Relaxed structures: Hf6FeNi

In Hf6FeNi, a fraction x of the Hf atoms was replaced by Zr. Every composition used one cell of 16 atoms with 12 of these sites, and the atoms and the lattice relaxed.

Hf6FeNi (Fmmm), relaxed in PBEsol (VASP):
{"group": "Fmmm", "cell": {"a": 6.299, "b": 6.3, "c": 14.602}, "sites": [["Fe", "4a", 0, 0, 0], ["Hf", "8i", 0, 0, 0.2495], ["Hf", "16j", 0.25, 0.25, 0.1055], ["Ni", "4b", 0, 0, 0.5]]}

HfZr5FeNi (Fmm2), spin-polarized, relaxed in PBEsol (VASP):
{"group": "Fmm2", "cell": {"a": 6.386, "b": 6.387, "c": 14.662}, "sites": [["Fe", "4a", 0, 0, 0.0002], ["Hf", "4a", 0, 0, 0.2491], ["Ni", "4a", 0, 0, 0.5005], ["Zr", "4a", 0, 0, 0.7508], ["Zr", "8b", 0.25, 0.25, 0.1056], ["Zr", "8b", 0.25, 0.25, 0.3942]]}

Zr6FeNi (Fmmm), spin-polarized, relaxed in PBEsol (VASP):
{"group": "Fmmm", "cell": {"a": 6.397, "b": 6.399, "c": 14.69}, "sites": [["Fe", "4a", 0, 0, 0], ["Ni", "4b", 0, 0, 0.5], ["Zr", "8i", 0, 0, 0.2489], ["Zr", "16j", 0.25, 0.25, 0.1051]]}
